Relaxed structures: Ni3Fe

In Ni3Fe, every Fe atom was replaced by Mn or Pt. Each began in the structure of Ni3Fe, and the atoms and the lattice relaxed within its symmetry.

Ni3Pt (Pm-3m), held on the lattice of Ni3Fe, spin-polarized, relaxed in PBE:
{"group": "Pm-3m", "cell": {"a": 3.544}, "sites": [["Ni", "3c", 0, 0.5, 0.5], ["Pt", "1a", 0, 0, 0]]}
